Monoclinic Ba2GeTe4 from first principles

This crystal was built from Ba2SiTe4 (P21/m) by replacing Si by Ge.

Our DFT code relaxed the cell in r2SCAN, with our DFT code's soft PAW datasets, plane waves to 500 eV, Gaussian smearing of 0.02 eV. A copy was also relaxed with the hybrid HSE06 (our DFT code), PBEsol (our DFT code) and the machine-learned potential PET-OMat-S.

Computing times, on virtual CPUs of a shared AMD EPYC server
Method | k-points | One run
r2SCAN (our DFT code) | 4×4×3 | 86 s on 2 CPUs
PBEsol (our DFT code) | 4×4×3 | 1.8 min on 1 CPU
mBJ (VASP) | 4×4×3 | not given
HSE06 (our DFT code) | 2×2×2 | 97 s on 2 CPUs
M06 (VASP) | 2×2×2 | not given
PET-OMat-S | n/a | under 1 s on 1 CPU
One run is the wall time to compute the 14-atom cell from scratch, at fixed geometry with those k-points, plus any analysis of its bands, orbitals and charges, which differs between methods. Semilocal runs correct the energies, forces and stresses of HSE06 (our DFT code) for a coarse k-mesh, and a single run's time leaves them out.

Spin-orbit coupling is left out of the properties listed below, though the crystal holds Te. The HSE06 k-mesh is coarse, which can put its gap about 0.05 eV off.

Property | r2SCAN | HSE06 | PBEsol | PET-OMat-S
Band gap (eV) | 0.84 | 1.23 | 0.30 | n/a
Formation energy (eV/atom) | −1.244 | −1.207 | −1.025 | −1.036
Volume per atom (Å³) | 38.87 | 38.71 | 36.48 | 39.56
Bulk modulus (GPa) | 24 | n/a | 26 | 20
Harmonic-mean hole mass (m_e) | 0.35 | n/a | 0.20 | n/a
Shear modulus (GPa) | 10 | n/a | 10 | 8
Debye temperature from elasticity (K) | 139 | n/a | 136 | 121

In r2SCAN the gap is nearly direct; the valence edge is mainly Te p; the conduction edge is mainly Te p and Ge s. M06 typically makes a semiconductor's gap 0.5 eV too wide. The hybrid M06 in the program VASP disagrees on the band gap, giving 1.93 eV.

At 0 K, PBEsol finds a vibration that is very soft or unstable.

Monoclinic, P21/m (No. 11), with a = 7.748 Å, b = 7.704 Å, c = 9.601 Å, β = 108.3°
Ge 2e (0.782, 1/4, 0.201)
Te 2e (0.596, 1/4, 0.384), 2e (0.391, 3/4, 0.078), 4f (0.003, 0.509, 0.261)
Ba 2e (0.232, 1/4, 0.057), 2e (0.261, 1/4, 0.566)

Ba has 6 Te at 3.50 to 3.63 Å; Ge has 4 Te at 2.57 to 2.60 Å.